Relaxed structures: TiMo3

One point defect at a time was put into TiMo3: Ti vacancy; Mo vacancy (next to 6 Mo and 2 Ti); Ti-on-Mo antisite (next to 6 Mo and 2 Ti). The perfect cell has 36 atoms. Its lattice was held, and the atoms relaxed.

TiMo3 (Cmmm), relaxed in r2SCAN+rVV10:
{"group": "Cmmm", "cell": {"a": 3.15, "b": 4.493, "c": 8.821}, "sites": [["Mo", "2b", 0, 0.5, 0], ["Mo", "4k", 0, 0, 0.2478], ["Ti", "2c", 0, 0.5, 0.5]]}

A neutral Ti vacancy in TiMo3 (Cmmm), 36-atom cell, relaxed in r2SCAN:
{"group": "Cmmm", "cell": {"a": 9.476, "b": 13.512, "c": 8.842}, "sites": [["Mo", "2a", 0, 0, 0], ["Mo", "4g", 0.1679, 0.5, 0], ["Mo", "4i", 0, 0.3333, 0], ["Mo", "4l", 0, 0.5, 0.2473], ["Mo", "8n", 0, 0.1679, 0.2433], ["Mo", "8o", 0.1631, 0, 0.2515], ["Mo", "8p", 0.1666, 0.166, 0], ["Mo", "16r", 0.1681, 0.3332, 0.2489], ["Ti", "4h", 0.1521, 0.5, 0.5], ["Ti", "4j", 0, 0.3289, 0.5], ["Ti", "8q", 0.1614, 0.1576, 0.5]]}

A neutral Ti vacancy in TiMo3 (Cmmm), 36-atom cell, relaxed in PBEsol:
{"group": "Cmmm", "cell": {"a": 9.379, "b": 13.438, "c": 8.776}, "sites": [["Mo", "2a", 0, 0, 0], ["Mo", "4g", 0.1677, 0.5, 0], ["Mo", "4i", 0, 0.3333, 0], ["Mo", "4l", 0, 0.5, 0.2479], ["Mo", "8n", 0, 0.1676, 0.2439], ["Mo", "8o", 0.1636, 0, 0.2515], ["Mo", "8p", 0.1666, 0.1662, 0], ["Mo", "16r", 0.168, 0.3333, 0.2496], ["Ti", "4h", 0.154, 0.5, 0.5], ["Ti", "4j", 0, 0.3293, 0.5], ["Ti", "8q", 0.1611, 0.1582, 0.5]]}

A neutral Ti vacancy in TiMo3 (Cmmm), 36-atom cell, relaxed in r2SCAN+rVV10:
{"group": "Cmmm", "cell": {"a": 9.451, "b": 13.479, "c": 8.821}, "sites": [["Mo", "2a", 0, 0, 0], ["Mo", "4g", 0.1678, 0.5, 0], ["Mo", "4i", 0, 0.3333, 0], ["Mo", "4l", 0, 0.5, 0.2474], ["Mo", "8n", 0, 0.1678, 0.2435], ["Mo", "8o", 0.1631, 0, 0.2519], ["Mo", "8p", 0.1667, 0.1659, 0], ["Mo", "16r", 0.1681, 0.3332, 0.2491], ["Ti", "4h", 0.1522, 0.5, 0.5], ["Ti", "4j", 0, 0.3289, 0.5], ["Ti", "8q", 0.1613, 0.1576, 0.5]]}

A neutral Mo vacancy (next to 6 Mo and 2 Ti) in TiMo3 (Cmmm), 36-atom cell, relaxed in r2SCAN:
{"group": "Cmm2", "cell": {"a": 9.476, "b": 13.512, "c": 8.842}, "sites": [["Mo", "2a", 0, 0, 0.7484], ["Mo", "2b", 0, 0.5, 0.0014], ["Mo", "4d", 0.1658, 0, 0.0016], ["Mo", "4d", 0.1663, 0.5, 0.2452], ["Mo", "4d", 0.168, 0.5, 0.7525], ["Mo", "4e", 0, 0.164, 0.0021], ["Mo", "4e", 0, 0.3321, 0.2481], ["Mo", "4e", 0, 0.3335, 0.755], ["Mo", "8f", 0.1645, 0.1651, 0.2491], ["Mo", "8f", 0.1668, 0.1666, 0.7533], ["Mo", "8f", 0.1679, 0.3331, 0.0019], ["Ti", "2b", 0, 0.5, 0.5017], ["Ti", "4d", 0.1583, 0, 0.4874], ["Ti", "4e", 0, 0.1716, 0.5048], ["Ti", "8f", 0.1693, 0.3347, 0.4974]]}

A neutral Mo vacancy (next to 6 Mo and 2 Ti) in TiMo3 (Cmmm), 36-atom cell, relaxed in PBEsol:
{"group": "Cmm2", "cell": {"a": 9.379, "b": 13.438, "c": 8.776}, "sites": [["Mo", "2a", 0, 0, 0.7487], ["Mo", "2b", 0, 0.5, 0.0012], ["Mo", "4d", 0.1652, 0, 0.0019], ["Mo", "4d", 0.1668, 0.5, 0.2461], ["Mo", "4d", 0.1681, 0.5, 0.7525], ["Mo", "4e", 0, 0.1644, 0.0018], ["Mo", "4e", 0, 0.3324, 0.2486], ["Mo", "4e", 0, 0.3335, 0.7541], ["Mo", "8f", 0.1649, 0.1652, 0.2494], ["Mo", "8f", 0.1667, 0.1664, 0.7526], ["Mo", "8f", 0.1678, 0.3331, 0.0019], ["Ti", "2b", 0, 0.5, 0.502], ["Ti", "4d", 0.1589, 0, 0.4889], ["Ti", "4e", 0, 0.171, 0.5033], ["Ti", "8f", 0.1686, 0.3346, 0.4975]]}

A neutral Mo vacancy (next to 6 Mo and 2 Ti) in TiMo3 (Cmmm), 36-atom cell, relaxed in r2SCAN+rVV10:
{"group": "Cmm2", "cell": {"a": 9.451, "b": 13.479, "c": 8.821}, "sites": [["Mo", "2a", 0, 0, 0.7484], ["Mo", "2b", 0, 0.5, 0.0014], ["Mo", "4d", 0.1657, 0, 0.0018], ["Mo", "4d", 0.1663, 0.5, 0.2454], ["Mo", "4d", 0.1681, 0.5, 0.7523], ["Mo", "4e", 0, 0.1641, 0.002], ["Mo", "4e", 0, 0.3321, 0.2482], ["Mo", "4e", 0, 0.3335, 0.7548], ["Mo", "8f", 0.1644, 0.1649, 0.2493], ["Mo", "8f", 0.1669, 0.1665, 0.7532], ["Mo", "8f", 0.1679, 0.3331, 0.002], ["Ti", "2b", 0, 0.5, 0.5017], ["Ti", "4d", 0.158, 0, 0.4872], ["Ti", "4e", 0, 0.1716, 0.5047], ["Ti", "8f", 0.1692, 0.3347, 0.4974]]}

A neutral Ti-on-Mo antisite (next to 6 Mo and 2 Ti) in TiMo3 (Cmmm), 36-atom cell, relaxed in r2SCAN:
{"group": "Cmm2", "cell": {"a": 9.476, "b": 13.512, "c": 8.842}, "sites": [["Mo", "2a", 0, 0, 0.752], ["Mo", "2b", 0, 0.5, 0.0005], ["Mo", "4d", 0.1664, 0.5, 0.7538], ["Mo", "4d", 0.1677, 0, 0.997], ["Mo", "4d", 0.1679, 0.5, 0.2482], ["Mo", "4e", 0, 0.1661, 0.0014], ["Mo", "4e", 0, 0.3326, 0.7527], ["Mo", "4e", 0, 0.3336, 0.2482], ["Mo", "8f", 0.1664, 0.167, 0.7518], ["Mo", "8f", 0.1664, 0.3333, 0.9995], ["Mo", "8f", 0.168, 0.1679, 0.2469], ["Ti", "2a", 0, 0, 0.2469], ["Ti", "2b", 0, 0.5, 0.4998], ["Ti", "4d", 0.1729, 0, 0.5051], ["Ti", "4e", 0, 0.1652, 0.4965], ["Ti", "8f", 0.1657, 0.333, 0.5006]]}

A neutral Ti-on-Mo antisite (next to 6 Mo and 2 Ti) in TiMo3 (Cmmm), 36-atom cell, relaxed in PBEsol:
{"group": "Cmm2", "cell": {"a": 9.379, "b": 13.438, "c": 8.776}, "sites": [["Mo", "2a", 0, 0, 0.7513], ["Mo", "2b", 0, 0.5, 0.0005], ["Mo", "4d", 0.1664, 0.5, 0.7533], ["Mo", "4d", 0.1674, 0, 0.9974], ["Mo", "4d", 0.1677, 0.5, 0.2486], ["Mo", "4e", 0, 0.1662, 0.0011], ["Mo", "4e", 0, 0.3327, 0.7521], ["Mo", "4e", 0, 0.3336, 0.2486], ["Mo", "8f", 0.1665, 0.1669, 0.7514], ["Mo", "8f", 0.1665, 0.3333, 0.9996], ["Mo", "8f", 0.1678, 0.1677, 0.2475], ["Ti", "2a", 0, 0, 0.2467], ["Ti", "2b", 0, 0.5, 0.4999], ["Ti", "4d", 0.1724, 0, 0.5042], ["Ti", "4e", 0, 0.1655, 0.4972], ["Ti", "8f", 0.1658, 0.3331, 0.5007]]}

A neutral Ti-on-Mo antisite (next to 6 Mo and 2 Ti) in TiMo3 (Cmmm), 36-atom cell, relaxed in r2SCAN+rVV10:
{"group": "Cmm2", "cell": {"a": 9.451, "b": 13.479, "c": 8.821}, "sites": [["Mo", "2a", 0, 0, 0.7519], ["Mo", "2b", 0, 0.5, 0.0005], ["Mo", "4d", 0.1664, 0.5, 0.7536], ["Mo", "4d", 0.1677, 0, 0.9971], ["Mo", "4d", 0.1679, 0.5, 0.2483], ["Mo", "4e", 0, 0.1661, 0.0013], ["Mo", "4e", 0, 0.3326, 0.7525], ["Mo", "4e", 0, 0.3336, 0.2483], ["Mo", "8f", 0.1664, 0.167, 0.7517], ["Mo", "8f", 0.1664, 0.3333, 0.9996], ["Mo", "8f", 0.168, 0.1678, 0.2471], ["Ti", "2a", 0, 0, 0.247], ["Ti", "2b", 0, 0.5, 0.4999], ["Ti", "4d", 0.1728, 0, 0.5049], ["Ti", "4e", 0, 0.1653, 0.4966], ["Ti", "8f", 0.1657, 0.333, 0.5006]]}
